Relaxed structures: SnCSi6

Biaxial strain was applied to SnCSi6 in the (001) plane. Positive strain is tensile. The atoms and the rest of the lattice relaxed, so that the only stress is the imposed one.

SnCSi6 (P-42m), -0.5% biaxial strain in the (001) plane, relaxed in PBE (VASP):
{"group": "P-42m", "cell": {"a": 5.351, "c": 5.277}, "sites": [["C", "1a", 0, 0, 0], ["Si", "2f", 0, 0.5, 0.5], ["Si", "4n", 0.2116, 0.2116, 0.7657], ["Sn", "1d", 0.5, 0.5, 0]]}

SnCSi6 (P-42m), -1% biaxial strain in the (001) plane, relaxed in PBE (VASP):
{"group": "P-42m", "cell": {"a": 5.324, "c": 5.3}, "sites": [["C", "1a", 0, 0, 0], ["Si", "2f", 0, 0.5, 0.5], ["Si", "4n", 0.2114, 0.2114, 0.7656], ["Sn", "1d", 0.5, 0.5, 0]]}

SnCSi6 (P-42m), -1.5% biaxial strain in the (001) plane, relaxed in PBE (VASP):
{"group": "P-42m", "cell": {"a": 5.297, "c": 5.322}, "sites": [["C", "1a", 0, 0, 0], ["Si", "2f", 0, 0.5, 0.5], ["Si", "4n", 0.2113, 0.2113, 0.7655], ["Sn", "1d", 0.5, 0.5, 0]]}

SnCSi6 (P-42m), -1.5% biaxial strain in the (001) plane, other dimensions held, relaxed in PBE (VASP):
{"group": "P-42m", "cell": {"a": 5.297, "c": 5.254}, "sites": [["C", "1a", 0, 0, 0], ["Si", "2f", 0, 0.5, 0.5], ["Si", "4n", 0.211, 0.211, 0.7653], ["Sn", "1d", 0.5, 0.5, 0]]}
